LaYSc2O6 (P4/mmm)

This crystal was built from LaYAl2O6 (P4/mmm; itself made from LaAlO3 by substitution) by replacing Al by Sc.

The geometry is from PBEsol (our DFT code, 420 eV cutoff) under symmetry constraints. Single-point runs followed with the hybrid HSEsol (our DFT code). Values from the machine-learned potential MACE-MPA-0 follow a separate relaxation.

Computing times, on virtual CPUs of a shared Intel Xeon (Granite Rapids) server
Method | k-points | One run
PBEsol (our DFT code) | 7×7×3 | 23 s on 1 CPU
r2SCAN (our DFT code) | 7×7×3 | 16 s on 1 CPU
HSEsol (our DFT code) | 4×4×2 | 2.8 min on 1 CPU
MACE-MPA-0 | n/a | under 1 s on 1 CPU
One run is the wall time to compute the 10-atom cell from scratch, at fixed geometry with those k-points, plus any analysis of its bands, orbitals and charges, which differs between methods.

A machine-learned potential finds that this structure, once disturbed, distorts and gains at least 296 meV per atom.

The crystal is tetragonal (P4/mmm). Its primitive cell in extended XYZ format, in Å:
10
Lattice="3.9956 0 0 0 3.9956 0 0 0 7.9879" pbc="T T T"
O 1.998 0 6.039
O 0 1.998 6.039
O 0 0 0
O 1.998 0 1.949
O 0 1.998 1.949
O 0 0 3.994
Sc 0 0 6.015
Sc 0 0 1.972
Y 1.998 1.998 0
La 1.998 1.998 3.994

Sc has 6 O at 1.97 to 2.02 Å.

Property | Method and value
Band gap (eV) | PBEsol gives 2.53, HSEsol gives 3.93
Formation energy (eV/atom) | PBEsol gives −3.284, MACE-MPA-0 gives −3.350
Volume per atom (Å³) | PBEsol gives 12.75, MACE-MPA-0 gives 13.24
Harmonic-mean electron mass (m_e) | PBEsol gives 0.601
Harmonic-mean hole mass (m_e) | PBEsol gives 0.70
Highest TO phonon at Γ (cm⁻¹) | PBEsol gives 796, MACE-MPA-0 gives 796

In PBEsol the gap is direct; the valence edge is mainly O p; the conduction edge is mainly Y d and La d. RPBE in the program VASP disagrees on the harmonic-mean electron mass, giving 0.803 m_e.

At 0 K, PBEsol finds it unstable, with imaginary vibration at the zone centre (down to 211i cm⁻¹).